In2SnGeSe4 (P2/m)

This crystal was derived from In2SnGeTe4 (P2/m) by replacing Te by Se.

The geometry is from r2SCAN (VASP, 500 eV cutoff) under symmetry constraints. Values from PBEsol (VASP), the machine-learned potential PET-OMat-S and SOGGA (VASP) follow a separate relaxation.

Computing times, on virtual CPUs of a shared Intel Xeon server
Method | k-points | One run
r2SCAN (VASP) | 5×8×5 | not given
r2SCAN (GPAW) | 5×8×5 | 4.8 min on 8 CPUs
PBEsol (VASP) | 5×8×5 | not given
SOGGA (VASP) | 5×8×5 | not given
HSE06 (VASP) | 4×8×4 | not given
PET-OMat-S | n/a | under 1 s on 1 CPU
One run is the wall time to compute the 8-atom cell from scratch, at fixed geometry with those k-points, plus any analysis of its bands, orbitals and charges, which differs between methods. HSE06 (VASP) takes its exact exchange from every second k-point along each axis.

A machine-learned potential finds that this structure, once disturbed, distorts and gains at least 5 meV per atom. SOGGA is a GGA for solids, which keeps the gradient expansion to second order. The density of states is a broadened average over interpolated bands, and can be 20% or more from the value at the Fermi level itself.

Property | r2SCAN | PBEsol | PET-OMat-S | SOGGA
Formation energy (eV/atom) | −0.379 | −0.361 | −0.371 | −0.353
Volume per atom (Å³) | 24.96 | 24.26 | 25.64 | 23.82
Bulk modulus (GPa) | n/a | n/a | 48 | n/a
Density of states at E_F (states/eV per atom) | 0.41 | 0.44 | n/a | 0.44

It has no band gap in r2SCAN, and the states at the Fermi level are mainly Se p and In s. It has none in HSE06 either.

At 0 K, PET-OMat-S finds no imaginary vibration in a supercell of 16 atoms.

data_In2SnGeSe4
_symmetry_space_group_name_H-M 'P2/m'
_symmetry_Int_Tables_number 10
_cell_length_a 7.152
_cell_length_b 4.132
_cell_length_c 7.154
_cell_angle_alpha 90
_cell_angle_beta 109.16
_cell_angle_gamma 90
loop_
_atom_site_label
_atom_site_fract_x
_atom_site_fract_y
_atom_site_fract_z
Ge1 0.5 0 0.5
In1 0 0 0
In2 0.5 0.5 0
Sn1 0 0.5 0.5
Se1 0.7382 0 0.2498
Se2 0.265 0.5 0.2582